Relaxed structures: CuSiO3

In CuSiO3, one Si atom in 8 was replaced by Mg or Mo. All runs used one cell of 40 atoms, in which the atoms and the lattice relaxed.

Mg substituting for Si in CuSiO3 (Pmma), 1 in 8, spin-polarized, not the ground state, relaxed in r2SCAN+rVV10:
{"group": "Amm2", "cell": {"a": 8.278, "b": 11.391, "c": 9.391}, "sites": [["Cu", "8f", 0.2377, 0.1271, 0.3648], ["Cu", "8f", 0.2501, 0.1238, 0.8749], ["Mg", "2a", 0, 0, 0.1129], ["O", "4c", 0.1611, 0, 0.4774], ["O", "4c", 0.1788, 0, 0.9786], ["O", "4c", 0.3369, 0, 0.2606], ["O", "4c", 0.3385, 0, 0.7627], ["O", "4d", 0, 0.1205, 0.6684], ["O", "4d", 0, 0.1482, 0.2074], ["O", "4e", 0.5, 0.1246, 0.5732], ["O", "4e", 0.5, 0.1268, 0.0765], ["O", "8f", 0.1606, 0.2451, 0.9859], ["O", "8f", 0.3389, 0.2461, 0.7649], ["Si", "2a", 0, 0, 0.5746], ["Si", "2b", 0.5, 0, 0.1655], ["Si", "2b", 0.5, 0, 0.6624], ["Si", "4d", 0, 0.2492, 0.09], ["Si", "4e", 0.5, 0.2483, 0.6666]]}

Mg substituting for Si in CuSiO3 (Pmma), 1 in 8, spin-polarized, not the ground state, relaxed in rVV10:
{"group": "Amm2", "cell": {"a": 8.434, "b": 11.581, "c": 9.567}, "sites": [["Cu", "8f", 0.2391, 0.1269, 0.365], ["Cu", "8f", 0.2504, 0.1239, 0.8756], ["Mg", "2a", 0, 0, 0.1103], ["O", "4c", 0.1608, 0, 0.4759], ["O", "4c", 0.1808, 0, 0.9802], ["O", "4c", 0.3374, 0, 0.2612], ["O", "4c", 0.3384, 0, 0.7634], ["O", "4d", 0, 0.12, 0.6642], ["O", "4d", 0, 0.1483, 0.2014], ["O", "4e", 0.5, 0.1246, 0.5776], ["O", "4e", 0.5, 0.1269, 0.0804], ["O", "8f", 0.1606, 0.2464, 0.9846], ["O", "8f", 0.3391, 0.2465, 0.7657], ["Si", "2a", 0, 0, 0.5718], ["Si", "2b", 0.5, 0, 0.1674], ["Si", "2b", 0.5, 0, 0.6655], ["Si", "4d", 0, 0.25, 0.0872], ["Si", "4e", 0.5, 0.2485, 0.6693]]}

Mo substituting for Si in CuSiO3 (Pmma), 1 in 8, spin-polarized, not the ground state, relaxed in rVV10:
{"group": "Amm2", "cell": {"a": 8.405, "b": 11.709, "c": 9.735}, "sites": [["Cu", "8f", 0.2498, 0.1265, 0.8701], ["Cu", "8f", 0.2554, 0.1252, 0.3754], ["Mo", "2a", 0, 0, 0.1039], ["O", "4c", 0.1609, 0, 0.4789], ["O", "4c", 0.1701, 0, 0.9935], ["O", "4c", 0.3366, 0, 0.2596], ["O", "4c", 0.3376, 0, 0.7648], ["O", "4d", 0, 0.1191, 0.6665], ["O", "4d", 0, 0.1468, 0.1877], ["O", "4e", 0.5, 0.1243, 0.0783], ["O", "4e", 0.5, 0.1249, 0.5831], ["O", "8f", 0.1605, 0.2497, 0.4843], ["O", "8f", 0.339, 0.2469, 0.2621], ["Si", "2a", 0, 0, 0.5732], ["Si", "2b", 0.5, 0, 0.1661], ["Si", "2b", 0.5, 0, 0.672], ["Si", "4d", 0, 0.2408, 0.5779], ["Si", "4e", 0.5, 0.2487, 0.1682]]}
